Magnetic moments of CsNiAsO4 (Pna21)

The starting structure is that of CsCoPO4 (Pna21), with Co replaced by Ni, and P replaced by As.

VASP relaxed the atoms and the lattice in PBE+U, with PBE PAW potentials (O, Ni_pv, As, Cs_sv), a 520 eV cutoff, Gaussian smearing of 0.05 eV, U = 6.2 eV on Ni d and 2×3×4 k-points along the computed cell's own vectors. r2SCAN was run once at that geometry, with no U, from the same starting spins. The spins are collinear and spin–orbit coupling is left out, so no moment has an orbital part. An atom's moment is the part within a sphere round it, so the atoms' moments needn't add up to the cell's. In a test, such moments on V to Ni lay typically 0.2 to 0.4 μB from measured ordered moments. In a test, a search of spin orders like the one below ended with antiparallel spins for three in four known antiferromagnets, and with parallel ones for seven in eight ferromagnets.

Computing times, on virtual CPUs of a shared server
Method | k-points | Work | Runs | Total CPU time
PBE+U (VASP) | 2×3×4 | 1 cell of 28 atoms, relaxed | 7 | 9.2 h
r2SCAN (VASP) | 2×3×4 | 1 cell of 28 atoms, fixed geometry | 1 | 1.8 h
A total includes any relaxation, mostly from another method's geometry, and further runs for band edges, spin states, other properties or references, whose cells and meshes can differ.

The atoms moved far, or the cell changed much in shape, as it relaxed. So its bonds may not be those of the starting structure. The PBE+U formation energy is against the pure elements, each relaxed by the same method but with no U on Ni. It includes the fitted corrections of Wang et al. (2021) that the Materials Project uses: −0.687 eV for each O and −2.541 eV for each Ni. In a test on known compounds, such values lay typically 0.05 eV per atom from measured enthalpies, and over 0.18 in one case of ten. It doesn't show whether the crystal is stable against other compounds.

The crystal is orthorhombic, Pna21 (No. 33), with a = 10.020 Å, b = 9.582 Å, c = 5.368 Å. These and the sites are of the conventional cell, and the computed one has 28 atoms.

Element | Site | Position | Spin moment in PBE+U (μB) | Spin moment in r2SCAN (μB)
O | 4a | 0.3131, 0.4127, 0.3385 | 0.03 | 0.06
O | 4a | 0.2036, 0.0344, 0.3150 | 0.03 | 0.05
O | 4a | 0.0487, 0.1702, 0.9440 | 0.03 | 0.06
O | 4a | 0.1726, 0.6642, 0.4245 | 0.03 | 0.05
Ni | 4a | 0.1440, 0.8673, 0.4862 | 1.80 | 1.69
As | 4a | 0.1871, 0.0687, 0.0001 | 0.01 | 0.01
Cs | 4a | 0.0085, 0.3328, 0.4587 | 0.00 | 0.00

Property | Method and value
Net spin moment of the 28-atom cell | PBE+U gives 8.00 μB, r2SCAN gives 8.00 μB
Formation energy | PBE+U gives −1.755 eV/atom
Volume | PBE+U gives 18.40 Å³ per atom

In PBE+U the state given has parallel spins, and a gap at the computed k-points. Its spins started with sizes of 3 μB on Ni. The crystal was first relaxed from a start with parallel spins, and two other patterns of signs were then tried at that geometry. The first state is the one given. The nearest other had antiparallel spins that cancel, and lay within 1 meV per atom of Ni of it, above or below. So small a difference leaves the true order open. The relaxation kept the symmetry of the atoms and their starting spins. Any distortions of under 0.02 Å were then averaged out.